Relaxed structures: HfZrO4

A uniaxial stress strained HfZrO4 along [001]. Positive strain is tensile. The atoms and the rest of the lattice relaxed, so that the only stress is the imposed one.

HfZrO4 (P-4m2), +1% uniaxial strain along [001], relaxed in PBE (VASP):
{"group": "P-4m2", "cell": {"a": 3.602, "c": 5.307}, "sites": [["Hf", "1c", 0.5, 0.5, 0.5], ["O", "2g", 0, 0.5, 0.1934], ["O", "2g", 0, 0.5, 0.6894], ["Zr", "1a", 0, 0, 0]]}

HfZrO4 (P-4m2), +2% uniaxial strain along [001], relaxed in PBE (VASP):
{"group": "P-4m2", "cell": {"a": 3.599, "c": 5.36}, "sites": [["Hf", "1c", 0.5, 0.5, 0.5], ["O", "2g", 0, 0.5, 0.1906], ["O", "2g", 0, 0.5, 0.6866], ["Zr", "1a", 0, 0, 0]]}

HfZrO4 (P-4m2), +3% uniaxial strain along [001], relaxed in PBE (VASP):
{"group": "P-4m2", "cell": {"a": 3.596, "c": 5.412}, "sites": [["Hf", "1c", 0.5, 0.5, 0.5], ["O", "2g", 0, 0.5, 0.1879], ["O", "2g", 0, 0.5, 0.6839], ["Zr", "1a", 0, 0, 0]]}

HfZrO4 (P-4m2), +3% uniaxial strain along [001], other dimensions held, relaxed in PBE (VASP):
{"group": "P-4m2", "cell": {"a": 3.605, "c": 5.412}, "sites": [["Hf", "1c", 0.5, 0.5, 0.5], ["O", "2g", 0, 0.5, 0.1872], ["O", "2g", 0, 0.5, 0.6832], ["Zr", "1a", 0, 0, 0]]}
